Relaxed structures: CaLaTi2O6

In CaLaTi2O6, every Ti atom was replaced by Al, Fe, Ta or Bi. Each began in the structure of CaLaTi2O6, and the atoms and the lattice relaxed within its symmetry.

CaLaBi2O6 (Fm-3m), held on the lattice of CaLaTi2O6, relaxed in PBE:
{"group": "Fm-3m", "cell": {"a": 7.84}, "sites": [["Bi", "8c", 0.25, 0.25, 0.25], ["Ca", "4b", 0, 0, 0.5], ["La", "4a", 0, 0, 0], ["O", "24d", 0, 0.25, 0.25]]}
